Relaxed structures: In2Al4P3Sb3

Biaxial strain was applied to In2Al4P3Sb3 in the (11-20) plane. Positive strain is tensile. Indices refer to the conventional cell of the ordered crystal (P3m1). The atoms and the rest of the lattice relaxed, so that the only stress is the imposed one.

In2Al4P3Sb3 (P3m1), relaxed in BEEF-vdW (VASP):
{"group": "P3m1", "cell": {"a": 4.252, "c": 21.001}, "sites": [["Al", "1a", 0, 0, 0.8488], ["Al", "1b", "1/3", "2/3", 0.9935], ["Al", "1c", "2/3", "1/3", 0.1388], ["Al", "1c", "2/3", "1/3", 0.6734], ["In", "1a", 0, 0, 0.3216], ["In", "1b", "1/3", "2/3", 0.5195], ["P", "1b", "1/3", "2/3", 0.8799], ["P", "1c", "2/3", "1/3", 0.0253], ["P", "1c", "2/3", "1/3", 0.5602], ["Sb", "1a", 0, 0, 0.1861], ["Sb", "1a", 0, 0, 0.7204], ["Sb", "1b", "1/3", "2/3", 0.3826]]}

In2Al4P3Sb3 (P3m1), -1% biaxial strain in the (11-20) plane, relaxed in r2SCAN (our DFT code):
{"group": "Cm", "cell": {"a": 7.219, "b": 4.24, "c": 20.52, "beta": 90.0}, "sites": [["Al", "2a", 0.0008, 0, 0.9943], ["Al", "2a", 0.1659, 0.5, 0.848], ["Al", "2a", 0.3314, 0, 0.6725], ["Al", "2a", 0.3341, 0, 0.1412], ["In", "2a", 0.1661, 0.5, 0.3232], ["In", "2a", 0.4963, 0.5, 0.518], ["P", "2a", 0, 0, 0.8793], ["P", "2a", 0.3316, 0, 0.5581], ["P", "2a", 0.3349, 0, 0.0261], ["Sb", "2a", 0.0023, 0, 0.382], ["Sb", "2a", 0.1669, 0.5, 0.7192], ["Sb", "2a", 0.1695, 0.5, 0.1879]]}

In2Al4P3Sb3 (P3m1), -1% biaxial strain in the (11-20) plane, relaxed in PBEsol (our DFT code):
{"group": "Cm", "cell": {"a": 7.193, "b": 4.226, "c": 20.447, "beta": 90.0}, "sites": [["Al", "2a", 0.0007, 0, 0.9944], ["Al", "2a", 0.1659, 0.5, 0.8488], ["Al", "2a", 0.3314, 0, 0.6728], ["Al", "2a", 0.3342, 0, 0.1404], ["In", "2a", 0.1649, 0.5, 0.3227], ["In", "2a", 0.4971, 0.5, 0.5188], ["P", "2a", 0.0003, 0, 0.879], ["P", "2a", 0.3326, 0, 0.5579], ["P", "2a", 0.3351, 0, 0.0253], ["Sb", "2a", 0.0012, 0, 0.3824], ["Sb", "2a", 0.1669, 0.5, 0.7197], ["Sb", "2a", 0.1697, 0.5, 0.1877]]}

In2Al4P3Sb3 (P3m1), -1% biaxial strain in the (11-20) plane, relaxed in BEEF-vdW (VASP):
{"group": "Cm", "cell": {"a": 7.292, "b": 4.282, "c": 20.792, "beta": 90.0}, "sites": [["Al", "2a", 0.0008, 0, 0.9937], ["Al", "2a", 0.1662, 0.5, 0.8488], ["Al", "2a", 0.3312, 0, 0.6734], ["Al", "2a", 0.334, 0, 0.1392], ["In", "2a", 0.1653, 0.5, 0.322], ["In", "2a", 0.4975, 0.5, 0.5195], ["P", "2a", 0.0002, 0, 0.8796], ["P", "2a", 0.3326, 0, 0.5598], ["P", "2a", 0.3347, 0, 0.0251], ["Sb", "2a", 0.0016, 0, 0.3826], ["Sb", "2a", 0.1666, 0.5, 0.7201], ["Sb", "2a", 0.1694, 0.5, 0.1862]]}

In2Al4P3Sb3 (P3m1), -1% biaxial strain in the (11-20) plane, relaxed in HSE06 (our DFT code):
{"group": "Cm", "cell": {"a": 7.21, "b": 4.232, "c": 20.494, "beta": 90.0}, "sites": [["Al", "2a", 0.0007, 0, 0.9946], ["Al", "2a", 0.1665, 0.5, 0.8479], ["Al", "2a", 0.3323, 0, 0.6723], ["Al", "2a", 0.3336, 0, 0.1414], ["In", "2a", 0.1637, 0.5, 0.3235], ["In", "2a", 0.4984, 0.5, 0.5176], ["P", "2a", 0.0006, 0, 0.8795], ["P", "2a", 0.3336, 0, 0.5578], ["P", "2a", 0.3348, 0, 0.0262], ["Sb", "2a", 0.1676, 0.5, 0.7191], ["Sb", "2a", 0.1689, 0.5, 0.1882], ["Sb", "2a", 0.4993, 0.5, 0.3818]]}

In2Al4P3Sb3 (P3m1), -2% biaxial strain in the (11-20) plane, relaxed in r2SCAN (our DFT code):
{"group": "Cm", "cell": {"a": 7.146, "b": 4.27, "c": 20.313, "beta": 90.0}, "sites": [["Al", "2a", 0.0015, 0, 0.9945], ["Al", "2a", 0.1655, 0.5, 0.8485], ["Al", "2a", 0.3296, 0, 0.673], ["Al", "2a", 0.3351, 0, 0.1411], ["In", "2a", 0.1632, 0.5, 0.3232], ["In", "2a", 0.4936, 0.5, 0.5185], ["P", "2a", 0.0009, 0, 0.879], ["P", "2a", 0.3311, 0, 0.558], ["P", "2a", 0.3369, 0, 0.0255], ["Sb", "2a", 0.0025, 0, 0.382], ["Sb", "2a", 0.1672, 0.5, 0.7192], ["Sb", "2a", 0.1728, 0.5, 0.1875]]}

In2Al4P3Sb3 (P3m1), -2% biaxial strain in the (11-20) plane, relaxed in PBEsol (our DFT code):
{"group": "Cm", "cell": {"a": 7.12, "b": 4.258, "c": 20.24, "beta": 90.0}, "sites": [["Al", "2a", 0.0014, 0, 0.9945], ["Al", "2a", 0.1652, 0.5, 0.8495], ["Al", "2a", 0.3291, 0, 0.6733], ["Al", "2a", 0.3353, 0, 0.1403], ["In", "2a", 0.1635, 0.5, 0.3227], ["In", "2a", 0.4932, 0.5, 0.5193], ["P", "2a", 0.0013, 0, 0.8786], ["P", "2a", 0.331, 0, 0.5578], ["P", "2a", 0.3375, 0, 0.0245], ["Sb", "2a", 0.0023, 0, 0.3824], ["Sb", "2a", 0.167, 0.5, 0.7197], ["Sb", "2a", 0.1731, 0.5, 0.1872]]}

In2Al4P3Sb3 (P3m1), -2% biaxial strain in the (11-20) plane, relaxed in BEEF-vdW (VASP):
{"group": "Cm", "cell": {"a": 7.218, "b": 4.313, "c": 20.582, "beta": 90.0}, "sites": [["Al", "2a", 0.0022, 0, 0.9939], ["Al", "2a", 0.1656, 0.5, 0.849], ["Al", "2a", 0.3295, 0, 0.6735], ["Al", "2a", 0.3358, 0, 0.1396], ["In", "2a", 0.1627, 0.5, 0.3224], ["In", "2a", 0.4933, 0.5, 0.5196], ["P", "2a", 0.0006, 0, 0.8792], ["P", "2a", 0.3307, 0, 0.5593], ["P", "2a", 0.3371, 0, 0.0249], ["Sb", "2a", 0.002, 0, 0.3824], ["Sb", "2a", 0.1671, 0.5, 0.7199], ["Sb", "2a", 0.1733, 0.5, 0.1862]]}

In2Al4P3Sb3 (P3m1), -2% biaxial strain in the (11-20) plane, relaxed in HSE06 (our DFT code):
{"group": "Cm", "cell": {"a": 7.137, "b": 4.262, "c": 20.287, "beta": 90.0}, "sites": [["Al", "2a", 0.0015, 0, 0.9948], ["Al", "2a", 0.1658, 0.5, 0.8483], ["Al", "2a", 0.3298, 0, 0.6726], ["Al", "2a", 0.3347, 0, 0.1416], ["In", "2a", 0.1627, 0.5, 0.3237], ["In", "2a", 0.4952, 0.5, 0.5179], ["P", "2a", 0.0009, 0, 0.8791], ["P", "2a", 0.3326, 0, 0.5576], ["P", "2a", 0.3365, 0, 0.0258], ["Sb", "2a", 0.0009, 0, 0.3817], ["Sb", "2a", 0.1673, 0.5, 0.719], ["Sb", "2a", 0.1721, 0.5, 0.1879]]}

In2Al4P3Sb3 (P3m1), -3% biaxial strain in the (11-20) plane, relaxed in r2SCAN (our DFT code):
{"group": "Cm", "cell": {"a": 7.073, "b": 4.303, "c": 20.106, "beta": 90.0}, "sites": [["Al", "2a", 0.0026, 0, 0.9948], ["Al", "2a", 0.1651, 0.5, 0.8492], ["Al", "2a", 0.3274, 0, 0.6735], ["Al", "2a", 0.3371, 0, 0.141], ["In", "2a", 0.1591, 0.5, 0.3231], ["In", "2a", 0.4903, 0.5, 0.5189], ["P", "2a", 0.0022, 0, 0.8786], ["P", "2a", 0.3303, 0, 0.5578], ["P", "2a", 0.3395, 0, 0.0249], ["Sb", "2a", 0.0016, 0, 0.3819], ["Sb", "2a", 0.1675, 0.5, 0.7192], ["Sb", "2a", 0.1772, 0.5, 0.187]]}

In2Al4P3Sb3 (P3m1), -3% biaxial strain in the (11-20) plane, relaxed in PBEsol (our DFT code):
{"group": "Cm", "cell": {"a": 7.048, "b": 4.294, "c": 20.033, "beta": 90.0}, "sites": [["Al", "2a", 0.0027, 0, 0.995], ["Al", "2a", 0.1645, 0.5, 0.8504], ["Al", "2a", 0.3263, 0, 0.674], ["Al", "2a", 0.3383, 0, 0.14], ["In", "2a", 0.1583, 0.5, 0.3224], ["In", "2a", 0.489, 0.5, 0.5195], ["P", "2a", 0.003, 0, 0.8784], ["P", "2a", 0.3294, 0, 0.5578], ["P", "2a", 0.3411, 0, 0.0237], ["Sb", "2a", 0.0014, 0, 0.3821], ["Sb", "2a", 0.1669, 0.5, 0.72], ["Sb", "2a", 0.1791, 0.5, 0.1866]]}

In2Al4P3Sb3 (P3m1), -3% biaxial strain in the (11-20) plane, relaxed in BEEF-vdW (VASP):
{"group": "Cm", "cell": {"a": 7.144, "b": 4.347, "c": 20.372, "beta": 90.0}, "sites": [["Al", "2a", 0.0033, 0, 0.9941], ["Al", "2a", 0.1648, 0.5, 0.8493], ["Al", "2a", 0.327, 0, 0.6737], ["Al", "2a", 0.3374, 0, 0.1398], ["In", "2a", 0.1607, 0.5, 0.3227], ["In", "2a", 0.4896, 0.5, 0.5199], ["P", "2a", 0.001, 0, 0.8789], ["P", "2a", 0.3295, 0, 0.559], ["P", "2a", 0.3392, 0, 0.0245], ["Sb", "2a", 0.003, 0, 0.3823], ["Sb", "2a", 0.167, 0.5, 0.7197], ["Sb", "2a", 0.1774, 0.5, 0.1861]]}

In2Al4P3Sb3 (P3m1), -3% biaxial strain in the (11-20) plane, other dimensions held, relaxed in r2SCAN (our DFT code):
{"group": "Cm", "cell": {"a": 7.073, "b": 4.21, "c": 20.106, "beta": 90.0}, "sites": [["Al", "2a", 0.0014, 0, 0.9947], ["Al", "2a", 0.1656, 0.5, 0.8493], ["Al", "2a", 0.3298, 0, 0.6734], ["Al", "2a", 0.336, 0, 0.1404], ["In", "2a", 0.1618, 0.5, 0.3224], ["In", "2a", 0.4936, 0.5, 0.5187], ["P", "2a", 0.0016, 0, 0.8788], ["P", "2a", 0.331, 0, 0.5582], ["P", "2a", 0.3374, 0, 0.0247], ["Sb", "2a", 0.0009, 0, 0.3824], ["Sb", "2a", 0.1672, 0.5, 0.7199], ["Sb", "2a", 0.1735, 0.5, 0.1872]]}

In2Al4P3Sb3 (P3m1), -3% biaxial strain in the (11-20) plane, other dimensions held, relaxed in PBEsol (our DFT code):
{"group": "Cm", "cell": {"a": 7.048, "b": 4.195, "c": 20.033, "beta": 90.0}, "sites": [["Al", "2a", 0.0009, 0, 0.9948], ["Al", "2a", 0.1656, 0.5, 0.8505], ["Al", "2a", 0.3291, 0, 0.6739], ["Al", "2a", 0.3359, 0, 0.1393], ["In", "2a", 0.1627, 0.5, 0.3218], ["In", "2a", 0.4935, 0.5, 0.5193], ["P", "2a", 0.0024, 0, 0.8785], ["P", "2a", 0.331, 0, 0.5582], ["P", "2a", 0.3378, 0, 0.0235], ["Sb", "2a", 0.0008, 0, 0.3827], ["Sb", "2a", 0.1667, 0.5, 0.7207], ["Sb", "2a", 0.1735, 0.5, 0.1867]]}

In2Al4P3Sb3 (P3m1), -3% biaxial strain in the (11-20) plane, other dimensions held, relaxed in BEEF-vdW (VASP):
{"group": "Cm", "cell": {"a": 7.144, "b": 4.252, "c": 20.372, "beta": 90.0}, "sites": [["Al", "2a", 0.0019, 0, 0.9939], ["Al", "2a", 0.1648, 0.5, 0.8495], ["Al", "2a", 0.3288, 0, 0.6737], ["Al", "2a", 0.3366, 0, 0.1392], ["In", "2a", 0.1642, 0.5, 0.322], ["In", "2a", 0.4931, 0.5, 0.5197], ["P", "2a", 0.0002, 0, 0.8789], ["P", "2a", 0.3304, 0, 0.5593], ["P", "2a", 0.3371, 0, 0.0243], ["Sb", "2a", 0.003, 0, 0.3829], ["Sb", "2a", 0.1661, 0.5, 0.7204], ["Sb", "2a", 0.1739, 0.5, 0.1862]]}
